Crystal record: La2Fe2SiGe3 (P1)

La2Fe2SiGe3 was modelled from LaFeSi2 (P21/m) by replacing 75% of the Si by Ge in an ordered pattern, then rearranging the Ge and Si atoms into a pattern of space group P1.

How was it computed?
r2SCAN: meta-GGA DFT (our DFT code), gave the structure
HSE06: hybrid DFT (our DFT code), at the r2SCAN geometry

Computing times, on virtual CPUs of a shared Intel Xeon server
Method | k-points | One run
r2SCAN (our DFT code) | 5×5×4 | 2.8 min on 4 CPUs
r2SCAN+rVV10 (our DFT code) | 5×5×4 | 3.2 min on 2 CPUs
HSE06 (our DFT code) | 5×5×4 | 4.1 min on 8 CPUs
One run is the wall time to compute the 16-atom cell from scratch, at fixed geometry with those k-points, plus any analysis of its bands, orbitals and charges, which differs between methods.

The properties listed below are for a state with no moment on Fe. HSE06 tends to make a metal's bands too wide and its moments too large, so a GGA is often nearer to measurement. The density of states is a broadened average over interpolated bands, and can be 20% or more from the value at the Fermi level itself. The k-mesh alone can make changes of about 3% in the density of states, so its trend here is hardly resolved.

Where are the atoms?
Triclinic, P1 (No. 1), with a = 6.135 Å, b = 6.138 Å, c = 8.377 Å, α = 78.2°, β = 78.2°, γ = 87.4°
Ge (0.402, 0.139, 0.901), (0.889, 0.652, 0.899), (0.103, 0.352, 0.105), (0.778, 0.528, 0.499), (0.714, 0.967, 0.499), (0.220, 0.467, 0.499)
Si (0.599, 0.851, 0.104), (0.282, 0.032, 0.500)
Fe (0.507, 0.256, 0.609), (0.015, 0.766, 0.604), (0.993, 0.232, 0.396), (0.485, 0.746, 0.387)
La (0.577, 0.326, 0.209), (0.077, 0.829, 0.210), (0.924, 0.171, 0.791), (0.416, 0.668, 0.790)

What does the calculation predict?
Property | Method and value
Formation energy (eV/atom) | r2SCAN gives −0.476
Volume per atom (Å³) | r2SCAN gives 18.89
Density of states within 0.4 eV of E_F (states/eV per atom) | r2SCAN gives 0.54, HSE06 gives 0.36

It has no band gap in r2SCAN. It has none in HSE06 either. PBEsol in our DFT code disagrees on the formation energy, giving −0.649 eV/atom. r2SCAN in the program GPAW has no result, as it didn't converge within the allowed steps.

What is known of its stability?
In r2SCAN another ordering, of space group Pm, lies 33 meV/atom lower.